Relaxed structures: CuSe

A uniaxial stress strained CuSe along [110]. Positive strain is tensile. The atoms and the rest of the lattice relaxed, so that the only stress is the imposed one.

CuSe (P4/nmm), relaxed in PBE+D3(BJ) (VASP):
{"group": "P4/nmm", "origin": 2, "cell": {"a": 3.709, "c": 5.237}, "sites": [["Cu", "2a", 0.25, 0.75, 0], ["Se", "2c", 0.25, 0.25, 0.2984]]}

CuSe (P4/nmm), -0.8% uniaxial strain along [110], relaxed in PBE+D3(BJ) (VASP):
{"group": "Cmme", "cell": {"a": 5.203, "b": 5.261, "c": 5.249}, "sites": [["Cu", "4a", 0.25, 0, 0], ["Se", "4g", 0, 0.25, 0.2987]]}

CuSe (P4/nmm), -0.8% uniaxial strain along [110], relaxed in r2SCAN+rVV10 (VASP):
{"group": "Cmme", "cell": {"a": 5.254, "b": 5.309, "c": 5.396}, "sites": [["Cu", "4a", 0.25, 0, 0], ["Se", "4g", 0, 0.25, 0.2829]]}

CuSe (P4/nmm), +0.8% uniaxial strain along [110], relaxed in PBE+D3(BJ) (VASP):
{"group": "Cmme", "cell": {"a": 5.231, "b": 5.287, "c": 5.226}, "sites": [["Cu", "4a", 0.25, 0, 0], ["Se", "4g", 0, 0.25, 0.7019]]}

CuSe (P4/nmm), +0.8% uniaxial strain along [110], relaxed in r2SCAN+rVV10 (VASP):
{"group": "Cmme", "cell": {"a": 5.286, "b": 5.339, "c": 5.362}, "sites": [["Cu", "4a", 0.25, 0, 0], ["Se", "4g", 0, 0.25, 0.7175]]}

CuSe (P4/nmm), +1.6% uniaxial strain along [110], relaxed in PBE+D3(BJ) (VASP):
{"group": "Cmme", "cell": {"a": 5.217, "b": 5.329, "c": 5.212}, "sites": [["Cu", "4a", 0.25, 0, 0], ["Se", "4g", 0, 0.25, 0.7022]]}

CuSe (P4/nmm), +1.6% uniaxial strain along [110], relaxed in r2SCAN+rVV10 (VASP):
{"group": "Cmme", "cell": {"a": 5.274, "b": 5.381, "c": 5.346}, "sites": [["Cu", "4a", 0.25, 0, 0], ["Se", "4g", 0, 0.25, 0.7178]]}

CuSe (P4/nmm), +1.6% uniaxial strain along [110], other dimensions held, relaxed in PBE+D3(BJ) (VASP):
{"group": "Cmme", "cell": {"a": 5.245, "b": 5.329, "c": 5.237}, "sites": [["Cu", "4a", 0.25, 0, 0], ["Se", "4g", 0, 0.25, 0.7042]]}

CuSe (P4/nmm), +1.6% uniaxial strain along [110], other dimensions held, relaxed in r2SCAN+rVV10 (VASP):
{"group": "Cmme", "cell": {"a": 5.297, "b": 5.381, "c": 5.38}, "sites": [["Cu", "4a", 0.25, 0, 0], ["Se", "4g", 0, 0.25, 0.72]]}
